Relaxed structures: PbSnF4

In PbSnF4, every Pb atom was replaced by Ca, Sr or Ba. Each began in the structure of PbSnF4, and the atoms and the lattice relaxed within its symmetry.

PbSnF4 (P21), relaxed in PBE (GPAW) (doubtful):
{"group": "P2_1", "cell": {"a": 5.293, "b": 5.306, "c": 8.252, "beta": 90.95}, "sites": [["F", "2a", 0.0241, 0.3973, 0.3079], ["F", "2a", 0.1061, 0.4779, 0.9388], ["F", "2a", 0.379, 0.9907, 0.4457], ["F", "2a", 0.4954, 0.5995, 0.184], ["Pb", "2a", 0.2384, 0.2814, 0.6269], ["Sn", "2a", 0.2697, 0.2532, 0.1258]]}

CaSnF4 (P21), relaxed in PBE (GPAW) (doubtful):
{"group": "P2_1", "cell": {"a": 5.442, "b": 5.283, "c": 7.497, "beta": 90.37}, "sites": [["Ca", "2a", 0.2516, 0.7564, 0.6222], ["F", "2a", 0.0527, 0.937, 0.37], ["F", "2a", 0.122, 0.9496, 0.8775], ["F", "2a", 0.4505, 0.5561, 0.4008], ["F", "2a", 0.4855, 0.5591, 0.8335], ["Sn", "2a", 0.2621, 0.7418, 0.1344]]}

BaSnF4 (P21), held on the lattice of PbSnF4, relaxed in PBE (GPAW) (doubtful):
{"group": "P2_1", "cell": {"a": 5.294, "b": 5.305, "c": 8.256, "beta": 90.92}, "sites": [["Ba", "2a", 0.2191, 0.3347, 0.6231], ["F", "2a", 0.0503, 0.4088, 0.3038], ["F", "2a", 0.1044, 0.4636, 0.9333], ["F", "2a", 0.3073, 0.9228, 0.4562], ["F", "2a", 0.4964, 0.1067, 0.846], ["Sn", "2a", 0.294, 0.2634, 0.1193]]}
